Relaxed structures: RhP3

One point defect at a time was put into RhP3: P vacancy; P-on-Rh antisite; Ar interstitial. The perfect cell has 32 atoms. Its lattice was held, and the atoms relaxed.

A neutral P vacancy in RhP3 (Im-3), 32-atom cell, relaxed in r2SCAN:
31
Lattice="-8.0271 0 0 0 0 8.0271 0 8.0271 0" pbc="T T T"
P -5.179 1.111 0
P -2.861 1.097 0
P -5.166 6.872 0
P -2.829 6.892 0
P -8.02 2.847 1.123
P -5.119 4.012 1.148
P -8.014 5.147 1.133
P -2.883 3.993 1.153
Rh -6.02 2.016 2.006
Rh -1.999 1.989 2.002
Rh -5.97 6.038 1.952
Rh -2.011 6.001 2.015
P -4.014 1.177 2.896
P -4.011 6.897 2.893
P -6.893 8.02 2.869
P -1.105 8.014 2.856
P -1.133 2.89 4.014
P -6.871 3.145 4.014
P -1.47 5.036 4.014
P -4.014 1.177 5.131
P -4.011 6.897 5.134
P -6.893 8.02 5.158
P -1.105 8.014 5.171
Rh -6.02 2.016 6.021
Rh -1.999 1.989 6.025
Rh -2.011 6.001 6.012
Rh -5.97 6.038 6.076
P -8.02 2.847 6.904
P -5.119 4.012 6.879
P -2.883 3.993 6.874
P -8.014 5.147 6.894

A neutral P vacancy in RhP3 (Im-3), 32-atom cell, relaxed in PBEsol:
31
Lattice="-7.9796 0 0 0 0 7.9796 0 7.9796 0" pbc="T T T"
P -5.153 1.116 0
P -2.848 1.102 0
P -5.141 6.819 0
P -2.816 6.841 0
P -7.977 2.833 1.126
P -5.104 3.993 1.145
P -2.858 3.973 1.149
P -7.961 5.123 1.136
Rh -5.987 2.005 1.995
Rh -1.993 1.978 1.99
Rh -5.942 6.003 1.953
Rh -1.993 5.967 2.001
P -1.109 7.969 2.836
P -3.994 1.169 2.867
P -3.984 6.851 2.868
P -6.843 7.975 2.851
P -1.135 2.847 3.99
P -6.842 3.092 3.99
P -1.388 5.022 3.99
P -3.994 1.169 5.113
P -3.984 6.851 5.112
P -6.843 7.975 5.129
P -1.109 7.969 5.143
Rh -5.987 2.005 5.984
Rh -1.993 1.978 5.99
Rh -5.942 6.003 6.026
Rh -1.993 5.967 5.978
P -5.104 3.993 6.835
P -2.858 3.973 6.83
P -7.961 5.123 6.843
P -7.977 2.833 6.854

A neutral P-on-Rh antisite in RhP3 (Im-3), 32-atom cell, relaxed in r2SCAN:
{"group": "R-3", "cell": {"a": 11.352, "c": 13.903}, "sites": [["P", "3b", 0, 0, 0.5], ["P", "18f", 0.0245, 0.835, 0.0855], ["P", "18f", 0.0282, 0.8272, 0.5839], ["P", "18f", 0.0489, 0.4561, 0.3437], ["P", "18f", 0.0552, 0.4581, 0.8452], ["Rh", "3a", 0, 0, 0], ["Rh", "9d", 0, 0.5, 0.5], ["Rh", "9e", 0, 0.5, 0]]}

A neutral P-on-Rh antisite in RhP3 (Im-3), 32-atom cell, relaxed in PBEsol:
{"group": "R-3", "cell": {"a": 11.285, "c": 13.821}, "sites": [["P", "3b", 0, 0, 0.5], ["P", "18f", 0.0236, 0.8345, 0.0851], ["P", "18f", 0.0272, 0.8272, 0.5836], ["P", "18f", 0.0486, 0.4553, 0.3443], ["P", "18f", 0.0549, 0.4575, 0.8458], ["Rh", "3a", 0, 0, 0], ["Rh", "9d", 0, 0.5, 0.5], ["Rh", "9e", 0, 0.5, 0]]}

A neutral Ar interstitial in RhP3 (Im-3), 32-atom cell, relaxed in r2SCAN:
{"group": "Pm-3", "cell": {"a": 8.027}, "sites": [["Ar", "1b", 0.5, 0.5, 0.5], ["P", "12j", 0, 0.1395, 0.3549], ["P", "12k", 0.1427, 0.5, 0.3596], ["Rh", "8i", 0.2491, 0.2491, 0.2491]]}

A neutral Ar interstitial in RhP3 (Im-3), 32-atom cell, relaxed in PBEsol:
{"group": "Pm-3", "cell": {"a": 7.98}, "sites": [["Ar", "1b", 0.5, 0.5, 0.5], ["P", "12j", 0, 0.1407, 0.3548], ["P", "12k", 0.1433, 0.5, 0.3584], ["Rh", "8i", 0.2492, 0.2492, 0.2492]]}
